Relaxed structures: TlSbS2

In TlSbS2, one S atom in 16 (site 4 of 4) was replaced by P, As or Te. All runs used one cell of 32 atoms, in which the atoms and the lattice relaxed.

TlSbS2 (P-1), relaxed in PBEsol:
{"group": "P-1", "cell": {"a": 6.062, "b": 6.274, "c": 11.677, "alpha": 102.37, "beta": 96.67, "gamma": 104.79}, "sites": [["S", "2i", 0.0851, 0.1849, 0.4072], ["S", "2i", 0.132, 0.2233, 0.8842], ["S", "2i", 0.4814, 0.8052, 0.8602], ["S", "2i", 0.4845, 0.7783, 0.326], ["Sb", "2i", 0.1039, 0.2236, 0.6567], ["Sb", "2i", 0.4577, 0.7825, 0.0911], ["Tl", "2i", 0.0624, 0.3034, 0.164], ["Tl", "2i", 0.4002, 0.7183, 0.5832]]}

P substituting for S (site 4 of 4) in TlSbS2 (P-1), 1 in 16, relaxed in PBEsol:
32
Lattice="-4.2904 -6.0401 0.2822 7.6918 -6.6432 0.3049 -3.2424 3.0329 10.7514" pbc="T T T"
Sb -1.494 -7.845 1.142
S -0.842 -1.848 1.183
Sb 4.39 -8.117 1.313
S 0.949 -8.186 1.477
S 4.433 -5.691 1.85
S -1.679 -5.448 1.837
Tl 1.426 -5.116 2.152
Tl 3.153 -11.447 2.6
S 2.597 -2.557 3.549
Sb -1.023 -2.573 3.701
P 4.128 -8.899 3.848
Sb 0.774 -8.851 4.01
S -0.453 -0.293 4.458
S 1.244 -6.571 4.771
Tl 4.222 -6.238 5.024
Tl -1.741 -5.851 4.967
Tl 1.841 -3.783 6.348
Tl -4.14 -3.498 6.314
S -1.172 -3.021 6.59
S 0.566 -9.418 6.85
Sb -0.612 -0.763 7.341
S -4.17 -0.75 7.444
Sb 1.067 -7.161 7.652
S -2.439 -7.011 7.691
Tl -2.93 1.79 8.924
Tl -1.161 -4.539 9.217
S 1.927 -4.184 9.379
S -4.085 -3.882 9.471
S -0.668 -1.452 9.856
Sb 1.799 -1.858 10.087
S 0.936 -7.827 10.185
Sb -4.297 -1.516 10.184

As substituting for S (site 4 of 4) in TlSbS2 (P-1), 1 in 16, spin-polarized, relaxed in PBEsol:
32
Lattice="-4.2689 -6.0458 0.2929 7.7055 -6.6828 0.282 -3.2832 3.0562 10.7937" pbc="T T T"
Sb -1.482 -7.863 1.146
Sb 4.41 -8.145 1.218
S -0.851 -1.874 1.19
S 0.948 -8.237 1.501
S 4.481 -5.723 1.811
S -1.639 -5.46 1.845
Tl 1.468 -5.183 2.151
Tl 3.203 -11.574 2.564
S 2.542 -2.575 3.534
Sb -1.011 -2.597 3.718
As 4.033 -8.974 3.841
Sb 0.749 -8.875 4.032
S -0.503 -0.309 4.461
S 1.221 -6.594 4.788
Tl 4.218 -6.191 5.043
Tl -1.761 -5.865 4.977
Tl 1.827 -3.775 6.351
Tl -4.153 -3.516 6.422
S -1.172 -3.033 6.615
S 0.573 -9.422 6.892
Sb -0.629 -0.77 7.361
S -4.169 -0.717 7.492
Sb 1.08 -7.163 7.676
S -2.432 -6.998 7.709
Tl -2.951 1.822 8.967
Tl -1.166 -4.532 9.241
S 1.93 -4.159 9.382
S -4.077 -3.861 9.532
S -0.678 -1.437 9.877
Sb 1.792 -1.837 10.109
S 0.953 -7.831 10.214
Sb -4.297 -1.491 10.234

Te substituting for S (site 4 of 4) in TlSbS2 (P-1), 1 in 16, relaxed in PBEsol:
32
Lattice="-4.5304 -6.0262 0.0177 7.6031 -6.2491 0.0971 -3.1305 3.2917 11.2754" pbc="T T T"
Sb 4.433 -7.776 0.956
Sb -1.59 -7.7 1.123
S -0.718 -1.78 1.284
S 0.868 -7.837 1.435
S 4.113 -5.429 1.568
S -1.921 -5.319 1.607
Tl 2.678 -11.005 1.817
Tl 1.177 -4.795 1.915
Te -3.587 -2.397 3.736
S 2.683 -2.318 3.718
Sb -0.73 -2.296 3.859
Sb 0.666 -8.39 3.995
S -0.479 0.004 4.546
S 1.063 -6.089 4.683
Tl 4.042 -5.596 4.817
Tl -2.043 -5.525 4.768
Tl 1.967 -3.385 6.638
S -1.104 -2.849 6.713
S 0.423 -8.906 6.806
Tl -4.115 -3.372 6.812
Sb -0.749 -0.55 7.418
Sb 0.879 -6.628 7.534
S 3.347 -6.743 7.747
S -2.802 -6.606 7.663
Tl -2.742 1.918 9.415
Tl -1.21 -4.218 9.46
S 1.912 -3.607 9.725
S -4.173 -3.609 9.819
S -0.943 -1.157 9.959
S 0.688 -7.277 10.066
Sb 1.513 -1.264 10.302
Sb -4.47 -1.236 10.341
